Relaxed structures: Y2MnFe3Al4C2

In Y2MnFe3Al4C2, every Fe atom was replaced by Ti, V or Re. Each began in the structure of Y2MnFe3Al4C2, and the atoms and the lattice relaxed within its symmetry.

Y2MnFe3Al4C2 (Fmmm), relaxed in r2SCAN:
{"group": "Fmmm", "cell": {"a": 7.715, "b": 7.735, "c": 10.983}, "sites": [["Al", "16m", 0, 0.2487, 0.3692], ["C", "8g", 0.249, 0, 0], ["Fe", "4b", 0, 0, 0.5], ["Fe", "8e", 0.25, 0.25, 0], ["Mn", "4a", 0, 0, 0], ["Y", "8d", 0.25, 0, 0.25]]}

Y2MnFe3Al4C2 (Fmmm), relaxed in r2SCAN+rVV10:
{"group": "Fmmm", "cell": {"a": 7.702, "b": 7.721, "c": 10.952}, "sites": [["Al", "16m", 0, 0.2487, 0.369], ["C", "8g", 0.249, 0, 0], ["Fe", "4b", 0, 0, 0.5], ["Fe", "8e", 0.25, 0.25, 0], ["Mn", "4a", 0, 0, 0], ["Y", "8d", 0.25, 0, 0.25]]}

Y2MnFe3Al4C2 (Fmmm), relaxed in HSE06:
{"group": "Fmmm", "cell": {"a": 7.686, "b": 7.706, "c": 10.914}, "sites": [["Al", "16m", 0, 0.2492, 0.3718], ["C", "8g", 0.248, 0, 0], ["Fe", "4b", 0, 0, 0.5], ["Fe", "8e", 0.25, 0.25, 0], ["Mn", "4a", 0, 0, 0], ["Y", "8d", 0.25, 0, 0.25]]}

Y2Ti3MnAl4C2 (Fmmm), spin-polarized, not the ground state, relaxed in PBEsol:
{"group": "Fmmm", "cell": {"a": 8.165, "b": 8.309, "c": 11.47}, "sites": [["Al", "16m", 0, 0.239, 0.1417], ["C", "8g", 0.2434, 0, 0], ["Mn", "4a", 0, 0, 0], ["Ti", "4b", 0, 0, 0.5], ["Ti", "8e", 0.25, 0.25, 0], ["Y", "8d", 0.25, 0, 0.25]]}

Y2Ti3MnAl4C2 (Fmmm), spin-polarized, not the ground state, relaxed in r2SCAN+rVV10:
{"group": "Fmmm", "cell": {"a": 8.289, "b": 8.383, "c": 11.552}, "sites": [["Al", "16m", 0, 0.2431, 0.1425], ["C", "8g", 0.246, 0, 0], ["Mn", "4a", 0, 0, 0], ["Ti", "4b", 0, 0, 0.5], ["Ti", "8e", 0.25, 0.25, 0], ["Y", "8d", 0.25, 0, 0.25]]}

Y2MnV3Al4C2 (Fmmm), spin-polarized, not the ground state, relaxed in PBEsol:
{"group": "Fmmm", "cell": {"a": 7.937, "b": 8.003, "c": 11.385}, "sites": [["Al", "16m", 0, 0.2458, 0.1389], ["C", "8g", 0.2461, 0, 0], ["Mn", "4a", 0, 0, 0], ["V", "4b", 0, 0, 0.5], ["V", "8e", 0.25, 0.25, 0], ["Y", "8d", 0.25, 0, 0.25]]}

Y2MnV3Al4C2 (Fmmm), spin-polarized, not the ground state, relaxed in r2SCAN+rVV10:
{"group": "Fmmm", "cell": {"a": 8.049, "b": 8.071, "c": 11.471}, "sites": [["Al", "16m", 0, 0.2494, 0.1397], ["C", "8g", 0.2477, 0, 0], ["Mn", "4a", 0, 0, 0], ["V", "4b", 0, 0, 0.5], ["V", "8e", 0.25, 0.25, 0], ["Y", "8d", 0.25, 0, 0.25]]}

Y2MnRe3Al4C2 (Fmmm), spin-polarized, relaxed in PBEsol:
{"group": "Fmmm", "cell": {"a": 8.11, "b": 8.159, "c": 11.097}, "sites": [["Al", "16m", 0, 0.2428, 0.1372], ["C", "8g", 0.2426, 0, 0], ["Mn", "4a", 0, 0, 0], ["Re", "4b", 0, 0, 0.5], ["Re", "8e", 0.25, 0.25, 0], ["Y", "8d", 0.25, 0, 0.25]]}

Y2MnRe3Al4C2 (Fmmm), spin-polarized, relaxed in r2SCAN+rVV10:
{"group": "Fmmm", "cell": {"a": 8.18, "b": 8.2, "c": 11.172}, "sites": [["Al", "16m", 0, 0.2473, 0.1375], ["C", "8g", 0.2454, 0, 0], ["Mn", "4a", 0, 0, 0], ["Re", "4b", 0, 0, 0.5], ["Re", "8e", 0.25, 0.25, 0], ["Y", "8d", 0.25, 0, 0.25]]}

Y2MnRe3Al4C2 (Fmmm), held on the lattice of Y2MnFe3Al4C2, spin-polarized, relaxed in r2SCAN:
{"group": "Fmmm", "cell": {"a": 7.715, "b": 7.735, "c": 10.984}, "sites": [["Al", "16m", 0, 0.2413, 0.141], ["C", "8g", 0.2408, 0, 0], ["Mn", "4a", 0, 0, 0], ["Re", "4b", 0, 0, 0.5], ["Re", "8e", 0.25, 0.25, 0], ["Y", "8d", 0.25, 0, 0.25]]}

Y2MnRe3Al4C2 (Fmmm), held on the lattice of Y2MnFe3Al4C2, spin-polarized, relaxed in PBEsol:
{"group": "Fmmm", "cell": {"a": 7.673, "b": 7.691, "c": 10.929}, "sites": [["Al", "16m", 0, 0.2395, 0.1414], ["C", "8g", 0.2396, 0, 0], ["Mn", "4a", 0, 0, 0], ["Re", "4b", 0, 0, 0.5], ["Re", "8e", 0.25, 0.25, 0], ["Y", "8d", 0.25, 0, 0.25]]}

Y2MnRe3Al4C2 (Fmmm), held on the lattice of Y2MnFe3Al4C2, spin-polarized, relaxed in r2SCAN+rVV10:
{"group": "Fmmm", "cell": {"a": 7.702, "b": 7.721, "c": 10.953}, "sites": [["Al", "16m", 0, 0.2411, 0.1411], ["C", "8g", 0.2407, 0, 0], ["Mn", "4a", 0, 0, 0], ["Re", "4b", 0, 0, 0.5], ["Re", "8e", 0.25, 0.25, 0], ["Y", "8d", 0.25, 0, 0.25]]}
